Relaxed structures: HfNi2Si2

In HfNi2Si2, one Hf atom in 8 was replaced by Ti or Zr. All runs used one cell of 40 atoms, in which the atoms and the lattice relaxed.

HfNi2Si2 (P4/nmm), relaxed in r2SCAN+SOC:
{"group": "P4/nmm", "origin": 2, "cell": {"a": 3.686, "c": 9.772}, "sites": [["Hf", "2c", 0.25, 0.25, 0.2413], ["Ni", "2a", 0.25, 0.75, 0], ["Ni", "2c", 0.25, 0.25, 0.6369], ["Si", "2b", 0.25, 0.75, 0.5], ["Si", "2c", 0.25, 0.25, 0.8639]]}

HfNi2Si2 (P4/nmm), relaxed in HISS (doubtful: it relaxed to a cell whose proportions differ from the given one's by over 8%):
{"group": "P4/nmm", "origin": 2, "cell": {"a": 3.779, "c": 9.178}, "sites": [["Hf", "2c", 0.25, 0.25, 0.249], ["Ni", "2a", 0.25, 0.75, 0], ["Ni", "2c", 0.25, 0.25, 0.6274], ["Si", "2b", 0.25, 0.75, 0.5], ["Si", "2c", 0.25, 0.25, 0.8676]]}

HfNi2Si2 (P4/nmm), relaxed in HSE06:
{"group": "P4/nmm", "origin": 2, "cell": {"a": 3.776, "c": 9.315}, "sites": [["Hf", "2c", 0.25, 0.25, 0.2477], ["Ni", "2a", 0.25, 0.75, 0], ["Ni", "2c", 0.25, 0.25, 0.6294], ["Si", "2b", 0.25, 0.75, 0.5], ["Si", "2c", 0.25, 0.25, 0.8668]]}

Ti substituting for Hf in HfNi2Si2 (P4/nmm), 1 in 8, relaxed in r2SCAN:
{"group": "I4mm", "cell": {"a": 7.355, "c": 19.563}, "sites": [["Hf", "2a", 0, 0, 0.6205], ["Hf", "4b", 0, 0.5, 0.121], ["Hf", "8c", 0.2495, 0.2495, 0.3793], ["Ni", "2a", 0, 0, 0.3198], ["Ni", "2a", 0, 0, 0.8172], ["Ni", "4b", 0, 0.5, 0.3189], ["Ni", "8c", 0.2477, 0.2477, 0.1814], ["Ni", "8d", 0, 0.2489, 0.9995], ["Ni", "8d", 0, 0.2504, 0.5011], ["Si", "2a", 0, 0, 0.4331], ["Si", "2a", 0, 0, 0.9308], ["Si", "4b", 0, 0.5, 0.4323], ["Si", "8c", 0.247, 0.247, 0.0685], ["Si", "8d", 0, 0.2491, 0.2504], ["Si", "8d", 0, 0.2514, 0.7493], ["Ti", "2a", 0, 0, 0.116]]}

Ti substituting for Hf in HfNi2Si2 (P4/nmm), 1 in 8, relaxed in PBEsol:
{"group": "I4mm", "cell": {"a": 7.354, "c": 19.418}, "sites": [["Hf", "2a", 0, 0, 0.6213], ["Hf", "4b", 0, 0.5, 0.1218], ["Hf", "8c", 0.2494, 0.2494, 0.3784], ["Ni", "2a", 0, 0, 0.32], ["Ni", "2a", 0, 0, 0.8171], ["Ni", "4b", 0, 0.5, 0.3188], ["Ni", "8c", 0.2479, 0.2479, 0.1815], ["Ni", "8d", 0, 0.2489, 0.9994], ["Ni", "8d", 0, 0.2505, 0.5012], ["Si", "2a", 0, 0, 0.4335], ["Si", "2a", 0, 0, 0.9309], ["Si", "4b", 0, 0.5, 0.4324], ["Si", "8c", 0.2469, 0.2469, 0.0683], ["Si", "8d", 0, 0.2487, 0.2503], ["Si", "8d", 0, 0.2513, 0.7493], ["Ti", "2a", 0, 0, 0.1175]]}

Ti substituting for Hf in HfNi2Si2 (P4/nmm), 1 in 8, relaxed in r2SCAN+SOC:
{"group": "I4mm", "cell": {"a": 7.344, "c": 19.605}, "sites": [["Hf", "2a", 0, 0, 0.6203], ["Hf", "4b", 0, 0.5, 0.1209], ["Hf", "8c", 0.2495, 0.2495, 0.3795], ["Ni", "2a", 0, 0, 0.3199], ["Ni", "2a", 0, 0, 0.8174], ["Ni", "4b", 0, 0.5, 0.319], ["Ni", "8c", 0.2477, 0.2477, 0.1813], ["Ni", "8d", 0, 0.249, 0.9995], ["Ni", "8d", 0, 0.2504, 0.5011], ["Si", "2a", 0, 0, 0.433], ["Si", "2a", 0, 0, 0.9308], ["Si", "4b", 0, 0.5, 0.4322], ["Si", "8c", 0.247, 0.247, 0.0686], ["Si", "8d", 0, 0.2491, 0.2504], ["Si", "8d", 0, 0.2513, 0.7493], ["Ti", "2a", 0, 0, 0.1158]]}

Ti substituting for Hf in HfNi2Si2 (P4/nmm), 1 in 8, relaxed in HISS:
{"group": "I4mm", "cell": {"a": 7.432, "c": 18.872}, "sites": [["Hf", "2a", 0, 0, 0.6228], ["Hf", "4b", 0, 0.5, 0.1228], ["Hf", "8c", 0.2494, 0.2494, 0.3772], ["Ni", "2a", 0, 0, 0.3178], ["Ni", "2a", 0, 0, 0.8145], ["Ni", "4b", 0, 0.5, 0.3167], ["Ni", "8c", 0.2472, 0.2472, 0.1836], ["Ni", "8d", 0, 0.2489, 0.9995], ["Ni", "8d", 0, 0.2502, 0.5013], ["Si", "2a", 0, 0, 0.4345], ["Si", "2a", 0, 0, 0.9319], ["Si", "4b", 0, 0.5, 0.4337], ["Si", "8c", 0.2465, 0.2465, 0.0673], ["Si", "8d", 0, 0.2487, 0.2504], ["Si", "8d", 0, 0.2516, 0.7491], ["Ti", "2a", 0, 0, 0.119]]}

Ti substituting for Hf in HfNi2Si2 (P4/nmm), 1 in 8, relaxed in HSE06:
{"group": "I4mm", "cell": {"a": 7.383, "c": 19.376}, "sites": [["Hf", "2a", 0, 0, 0.6214], ["Hf", "4b", 0, 0.5, 0.1217], ["Hf", "8c", 0.2495, 0.2495, 0.3785], ["Ni", "2a", 0, 0, 0.3195], ["Ni", "2a", 0, 0, 0.8163], ["Ni", "4b", 0, 0.5, 0.3184], ["Ni", "8c", 0.2471, 0.2471, 0.1819], ["Ni", "8d", 0, 0.2489, 0.9994], ["Ni", "8d", 0, 0.2503, 0.5013], ["Si", "2a", 0, 0, 0.434], ["Si", "2a", 0, 0, 0.9314], ["Si", "4b", 0, 0.5, 0.4331], ["Si", "8c", 0.2464, 0.2464, 0.0678], ["Si", "8d", 0, 0.2488, 0.2505], ["Si", "8d", 0, 0.2516, 0.7491], ["Ti", "2a", 0, 0, 0.117]]}

Zr substituting for Hf in HfNi2Si2 (P4/nmm), 1 in 8, relaxed in r2SCAN:
{"group": "I4mm", "cell": {"a": 7.403, "c": 19.436}, "sites": [["Hf", "2a", 0, 0, 0.6205], ["Hf", "4b", 0, 0.5, 0.1209], ["Hf", "8c", 0.2499, 0.2499, 0.879], ["Ni", "2a", 0, 0, 0.3173], ["Ni", "2a", 0, 0, 0.8188], ["Ni", "4b", 0, 0.5, 0.3181], ["Ni", "8c", 0.2485, 0.2485, 0.682], ["Ni", "8d", 0, 0.2496, 0.4997], ["Ni", "8d", 0, 0.2507, 0], ["Si", "2a", 0, 0, 0.4316], ["Si", "2a", 0, 0, 0.9327], ["Si", "4b", 0, 0.5, 0.4321], ["Si", "8c", 0.2497, 0.2497, 0.5678], ["Si", "8d", 0, 0.2495, 0.7504], ["Si", "8d", 0, 0.2509, 0.2497], ["Zr", "2a", 0, 0, 0.1224]]}

Zr substituting for Hf in HfNi2Si2 (P4/nmm), 1 in 8, relaxed in PBEsol:
{"group": "I4mm", "cell": {"a": 7.401, "c": 19.296}, "sites": [["Hf", "2a", 0, 0, 0.6214], ["Hf", "4b", 0, 0.5, 0.1217], ["Hf", "8c", 0.2499, 0.2499, 0.8781], ["Ni", "2a", 0, 0, 0.3173], ["Ni", "2a", 0, 0, 0.8187], ["Ni", "4b", 0, 0.5, 0.3181], ["Ni", "8c", 0.2485, 0.2485, 0.682], ["Ni", "8d", 0, 0.2496, 0.4997], ["Ni", "8d", 0, 0.2506, 0], ["Si", "2a", 0, 0, 0.4318], ["Si", "2a", 0, 0, 0.9328], ["Si", "4b", 0, 0.5, 0.4323], ["Si", "8c", 0.2498, 0.2498, 0.5676], ["Si", "8d", 0, 0.2495, 0.7504], ["Si", "8d", 0, 0.2508, 0.2497], ["Zr", "2a", 0, 0, 0.1231]]}

Zr substituting for Hf in HfNi2Si2 (P4/nmm), 1 in 8, relaxed in r2SCAN+SOC:
{"group": "I4mm", "cell": {"a": 7.388, "c": 19.501}, "sites": [["Hf", "2a", 0, 0, 0.6204], ["Hf", "4b", 0, 0.5, 0.1207], ["Hf", "8c", 0.2499, 0.2499, 0.8791], ["Ni", "2a", 0, 0, 0.3176], ["Ni", "2a", 0, 0, 0.819], ["Ni", "4b", 0, 0.5, 0.3184], ["Ni", "8c", 0.2484, 0.2484, 0.6818], ["Ni", "8d", 0, 0.2496, 0.4997], ["Ni", "8d", 0, 0.2507, 0], ["Si", "2a", 0, 0, 0.4314], ["Si", "2a", 0, 0, 0.9326], ["Si", "4b", 0, 0.5, 0.432], ["Si", "8c", 0.2496, 0.2496, 0.5679], ["Si", "8d", 0, 0.2495, 0.7505], ["Si", "8d", 0, 0.2509, 0.2497], ["Zr", "2a", 0, 0, 0.1223]]}

Zr substituting for Hf in HfNi2Si2 (P4/nmm), 1 in 8, relaxed in HISS:
{"group": "I4mm", "cell": {"a": 7.554, "c": 18.397}, "sites": [["Hf", "2a", 0, 0, 0.6238], ["Hf", "4b", 0, 0.5, 0.1241], ["Hf", "8c", 0.2498, 0.2498, 0.8757], ["Ni", "2a", 0, 0, 0.3129], ["Ni", "2a", 0, 0, 0.8147], ["Ni", "4b", 0, 0.5, 0.3141], ["Ni", "8c", 0.249, 0.249, 0.6862], ["Ni", "8d", 0, 0.2489, 0.4997], ["Ni", "8d", 0, 0.2513, 0.9999], ["Si", "2a", 0, 0, 0.4329], ["Si", "2a", 0, 0, 0.9346], ["Si", "4b", 0, 0.5, 0.4338], ["Si", "8c", 0.2499, 0.2499, 0.0661], ["Si", "8d", 0, 0.2496, 0.7503], ["Si", "8d", 0, 0.2509, 0.2498], ["Zr", "2a", 0, 0, 0.1257]]}

Zr substituting for Hf in HfNi2Si2 (P4/nmm), 1 in 8, relaxed in HSE06 (doubtful: it relaxed to a cell whose proportions differ from the given one's by over 8%):
{"group": "I4mm", "cell": {"a": 7.6, "c": 18.426}, "sites": [["Hf", "2a", 0, 0, 0.6242], ["Hf", "4b", 0, 0.5, 0.1246], ["Hf", "8c", 0.2498, 0.2498, 0.8753], ["Ni", "2a", 0, 0, 0.3126], ["Ni", "2a", 0, 0, 0.8143], ["Ni", "4b", 0, 0.5, 0.3137], ["Ni", "8c", 0.249, 0.249, 0.6865], ["Ni", "8d", 0, 0.2489, 0.4997], ["Ni", "8d", 0, 0.2513, 0.9999], ["Si", "2a", 0, 0, 0.4327], ["Si", "2a", 0, 0, 0.9344], ["Si", "4b", 0, 0.5, 0.4336], ["Si", "8c", 0.2498, 0.2498, 0.0664], ["Si", "8d", 0, 0.2496, 0.7503], ["Si", "8d", 0, 0.2509, 0.2498], ["Zr", "2a", 0, 0, 0.1262]]}
